Relaxed structures: Nb2WSi2

Films of Nb2WSi2 were cut with (100) or (101) faces. Each has the bulk's composition, and bare surfaces. Indices refer to the conventional cell of the ordered crystal (P4/mbm). The in-plane lattice was held at the bulk's, and all atoms relaxed.

The (101) surface of Nb2WSi2 (P4/mbm), 9.3 Å film, relaxed in r2SCAN:
30
Lattice="6.582 0 0 0 7.4668 0 0 0 21.7626" pbc="T T F"
Si 2.29 5.937 6.547
Nb 5.279 2.091 6.748
Si 4.082 7.346 7.157
W 6.517 6.539 7.368
Si 1.007 1.319 7.73
Nb 1.128 3.946 7.658
Nb 4.431 4.819 8.031
W 3.349 2.011 8.616
Si 5.822 2.817 9.016
Nb 2.133 6.865 9.115
Nb 5.497 0.276 9.57
Si 2.487 4.228 9.716
W 0.029 4.979 10.087
Si 4.141 5.749 10.468
Nb 1.173 2.222 10.643
Nb 4.464 3.201 11.12
Si 0.85 7.14 11.294
W 3.32 0.443 11.676
Si 5.778 1.194 12.047
Nb 2.206 5.147 12.192
Nb 5.424 6.024 12.647
Si 2.531 2.605 12.746
W 0.058 3.412 13.147
Nb 1.14 0.604 13.731
Si 4.298 4.104 14.032
Nb 4.419 1.477 14.105
W 3.226 6.35 14.394
Si 0.791 5.544 14.606
Nb 1.988 3.331 15.014
Si 5.581 6.952 15.215

The (101) surface of Nb2WSi2 (P4/mbm), 9.3 Å film, relaxed in PBEsol:
30
Lattice="6.5635 0 0 0 7.4368 0 0 0 21.7626" pbc="T T F"
Si 2.283 5.89 6.58
Nb 5.273 2.071 6.778
Si 4.069 7.313 7.205
W 6.496 6.487 7.39
Si 1.013 1.292 7.733
Nb 1.116 3.91 7.679
Nb 4.408 4.785 8.043
W 3.336 1.994 8.637
Si 5.802 2.801 9.035
Nb 2.131 6.831 9.129
Nb 5.488 0.269 9.579
Si 2.475 4.206 9.722
W 0.032 4.96 10.095
Si 4.134 5.726 10.466
Nb 1.17 2.205 10.641
Nb 4.451 3.196 11.122
Si 0.853 7.112 11.296
W 3.314 0.44 11.667
Si 5.757 1.195 12.041
Nb 2.206 5.132 12.183
Nb 5.413 6.006 12.633
Si 2.52 2.6 12.727
W 0.054 3.407 13.126
Nb 1.126 0.616 13.719
Si 4.295 4.108 14.03
Nb 4.398 1.49 14.084
W 3.214 6.35 14.373
Si 0.788 5.525 14.558
Nb 1.991 3.33 14.984
Si 5.565 6.947 15.183

The (101) surface of Nb2WSi2 (P4/mbm), 9.3 Å film, relaxed in r2SCAN+SOC:
30
Lattice="6.5819 0 0 0 7.4667 0 0 0 21.7626" pbc="T T F"
Si 2.288 5.936 6.546
Nb 5.283 2.082 6.749
Si 4.081 7.344 7.159
W 6.517 6.539 7.369
Si 1.008 1.317 7.732
Nb 1.128 3.944 7.657
Nb 4.429 4.816 8.032
W 3.348 2.011 8.617
Si 5.822 2.816 9.015
Nb 2.137 6.864 9.116
Nb 5.495 0.275 9.571
Si 2.486 4.229 9.715
W 0.028 4.981 10.084
Si 4.142 5.747 10.468
Nb 1.171 2.223 10.644
Nb 4.462 3.199 11.118
Si 0.851 7.142 11.294
W 3.319 0.441 11.678
Si 5.777 1.193 12.048
Nb 2.204 5.147 12.191
Nb 5.428 6.025 12.646
Si 2.531 2.606 12.748
W 0.057 3.412 13.145
Nb 1.138 0.606 13.731
Si 4.299 4.105 14.03
Nb 4.419 1.479 14.105
W 3.226 6.35 14.394
Si 0.79 5.545 14.604
Nb 1.992 3.34 15.014
Si 5.579 6.953 15.216
